Relaxed structures: CrB2

In CrB2, every B atom was replaced by C, Al or P. Each began in the structure of CrB2, and the atoms and the lattice relaxed within its symmetry.

CrC2 (P6/mmm), held on the lattice of CrB2, spin-polarized, relaxed in PBEsol (VASP):
{"group": "P6/mmm", "cell": {"a": 2.961, "c": 2.915}, "sites": [["C", "2d", "1/3", "2/3", 0.5], ["Cr", "1a", 0, 0, 0]]}
